Relaxed structures: AgO

One point defect at a time was put into AgO: O vacancy; H interstitial. The perfect cell has 32 atoms. Its lattice was held, and the atoms relaxed.

A neutral O vacancy in AgO (P42/mmc), 32-atom cell, relaxed in r2SCAN (VASP):
{"group": "I-42m", "cell": {"a": 9.15, "c": 11.097}, "sites": [["Ag", "8i", 0.115, 0.115, 0.8914], ["Ag", "8i", 0.1249, 0.1249, 0.3728], ["Ag", "16j", 0.1214, 0.3719, 0.1244], ["O", "2b", 0, 0, 0.5], ["O", "4c", 0, 0.5, 0], ["O", "4d", 0, 0.5, 0.25], ["O", "4e", 0, 0, 0.2482], ["O", "8i", 0.2374, 0.2374, 0.2427], ["O", "8i", 0.2459, 0.2459, 0.4998]]}

A neutral O vacancy in AgO (P42/mmc), 32-atom cell, relaxed in PBEsol (VASP):
{"group": "I-42m", "cell": {"a": 9.126, "c": 10.955}, "sites": [["Ag", "8i", 0.114, 0.114, 0.8934], ["Ag", "8i", 0.1252, 0.1252, 0.3725], ["Ag", "16j", 0.1216, 0.3716, 0.1248], ["O", "2b", 0, 0, 0.5], ["O", "4c", 0, 0.5, 0], ["O", "4d", 0, 0.5, 0.25], ["O", "4e", 0, 0, 0.2466], ["O", "8i", 0.2416, 0.2416, 0.2449], ["O", "8i", 0.2471, 0.2471, 0.5001]]}

A neutral H interstitial in AgO (P42/mmc), 32-atom cell, relaxed in r2SCAN (VASP):
{"group": "Fmmm", "cell": {"a": 11.097, "b": 12.94, "c": 12.94}, "sites": [["Ag", "8d", 0.25, 0, 0.25], ["Ag", "8e", 0.25, 0.25, 0], ["Ag", "8f", 0.25, 0.25, 0.25], ["Ag", "8g", 0.2439, 0, 0], ["Ag", "16m", 0, 0.1236, 0.3808], ["Ag", "16m", 0, 0.1261, 0.1292], ["H", "4b", 0, 0, 0.5], ["O", "16n", 0.1227, 0, 0.1296], ["O", "16n", 0.1315, 0, 0.374], ["O", "32p", 0.126, 0.2494, 0.1253]]}

A neutral H interstitial in AgO (P42/mmc), 32-atom cell, relaxed in PBEsol (VASP):
{"group": "Fmmm", "cell": {"a": 10.955, "b": 12.906, "c": 12.906}, "sites": [["Ag", "8d", 0.25, 0, 0.25], ["Ag", "8e", 0.25, 0.25, 0], ["Ag", "8f", 0.25, 0.25, 0.25], ["Ag", "8g", 0.2441, 0, 0], ["Ag", "16m", 0, 0.1243, 0.3814], ["Ag", "16m", 0, 0.1258, 0.1283], ["H", "4b", 0, 0, 0.5], ["O", "16n", 0.1231, 0, 0.1284], ["O", "16n", 0.1299, 0, 0.3759], ["O", "32p", 0.1258, 0.2494, 0.1251]]}
